Relaxed structures: TlGa3Ge4Te4

In TlGa3Ge4Te4, one Ga atom in 6 (site 2 of 3) was replaced by Zn, Sn or Pb. All runs used one cell of 24 atoms, in which the atoms and the lattice relaxed.

TlGa3Ge4Te4 (P1), relaxed in PBE+D3(BJ):
24
Lattice="-0.676 4.1217 7.1206 0.6717 4.1221 -7.1212 -11.692 -2.0548 0.0129" pbc="T T T"
Ge -10.769 2.068 -4.721
Ga -8.293 2.068 -4.49
Te -3.838 2.059 -3.957
Te -7.169 4.129 -3.226
Ga -2.662 4.12 -2.7
Ge -0.22 4.121 -2.49
Ge -11.433 0.006 -1.149
Ge -11.435 4.128 -1.149
Tl -8.817 0.008 -0.844
Tl -8.819 4.13 -0.844
Te -4.062 -0.002 -0.4
Te -4.064 4.12 -0.401
Te -7.35 2.07 0.535
Te -7.353 6.192 0.535
Ga -2.988 2.06 0.952
Ga -2.991 6.182 0.952
Ge -0.551 2.06 1.201
Ge -0.553 6.182 1.201
Ge -11.442 2.067 2.4
Ga -8.966 2.068 2.631
Te -4.511 2.059 3.164
Te -7.843 4.129 3.895
Ga -3.336 4.12 4.421
Ge -0.893 4.121 4.631

Zn substituting for Ga (site 2 of 3) in TlGa3Ge4Te4 (P1), 1 in 6, relaxed in PBE+D3(BJ):
24
Lattice="-0.6863 4.115 7.0961 0.6465 4.1009 -7.0917 -11.614 -1.9971 0.0061" pbc="T T T"
Ge -10.648 2.11 -4.694
Zn -8.207 2.114 -4.462
Te -3.853 2.042 -3.945
Te -7.113 4.171 -3.225
Ga -2.698 4.101 -2.671
Ge -0.243 4.104 -2.497
Ge -11.368 0.064 -1.143
Ge -11.39 4.155 -1.141
Tl -8.734 0.014 -0.879
Tl -8.758 4.209 -0.88
Te -4.077 -0.007 -0.391
Te -4.121 4.1 -0.393
Te -7.34 2.116 0.513
Te -7.303 6.22 0.53
Ga -2.996 2.061 0.94
Ga -3.018 6.15 0.942
Ge -0.553 2.035 1.212
Ge -0.575 6.185 1.215
Ge -11.389 2.116 2.386
Ga -8.894 2.123 2.656
Te -4.52 2.046 3.147
Te -7.773 4.178 3.87
Ga -3.364 4.106 4.413
Ge -0.911 4.111 4.625

Sn substituting for Ga (site 2 of 3) in TlGa3Ge4Te4 (P1), 1 in 6, relaxed in PBE+D3(BJ):
24
Lattice="-0.6848 4.1698 7.1712 0.6868 4.1338 -7.1501 -11.7613 -2.0788 0.0211" pbc="T T T"
Ge -11.029 2.06 -4.749
Sn -8.319 2.066 -4.481
Te -3.853 2.069 -3.972
Te -7.096 4.244 -3.144
Ga -2.704 4.141 -2.692
Ge -0.252 4.148 -2.453
Ge -11.491 -0.017 -1.15
Ge -11.508 4.157 -1.141
Tl -8.85 0.008 -0.827
Tl -8.873 4.14 -0.803
Te -4.066 0.004 -0.408
Te -4.136 4.142 -0.398
Te -7.264 6.216 0.477
Te -7.366 2.078 0.561
Ga -3.027 2.09 0.952
Ga -3.039 6.205 0.96
Ge -0.576 2.127 1.184
Ge -0.585 6.19 1.197
Ge -11.503 2.078 2.447
Ga -9.006 2.081 2.649
Te -4.531 2.089 3.188
Te -7.767 4.05 3.995
Ga -3.361 4.164 4.447
Ge -0.91 4.169 4.663

Pb substituting for Ga (site 2 of 3) in TlGa3Ge4Te4 (P1), 1 in 6, relaxed in PBE+D3(BJ):
24
Lattice="-0.6854 4.1768 7.1457 0.6776 4.1666 -7.1406 -11.7985 -2.0747 0.0141" pbc="T T T"
Ge -11.144 2.095 -4.792
Pb -8.375 2.089 -4.23
Te -3.86 2.086 -3.961
Te -7.074 4.471 -3.109
Ga -2.72 4.162 -2.67
Ge -0.268 4.169 -2.475
Ge -11.498 0.002 -1.194
Ge -11.535 4.195 -1.187
Tl -8.856 -0.078 -0.839
Tl -8.899 4.273 -0.823
Te -4.079 0.003 -0.414
Te -4.198 4.157 -0.414
Te -7.464 2.108 0.467
Te -7.319 6.256 0.574
Ga -3.019 2.112 0.895
Ga -3.071 6.224 0.924
Ge -0.573 2.138 1.134
Ge -0.614 6.213 1.146
Ge -11.565 2.105 2.397
Ga -9.064 2.107 2.58
Te -4.48 2.082 3.148
Te -7.72 3.898 4.02
Ga -3.365 4.179 4.425
Ge -0.915 4.181 4.629
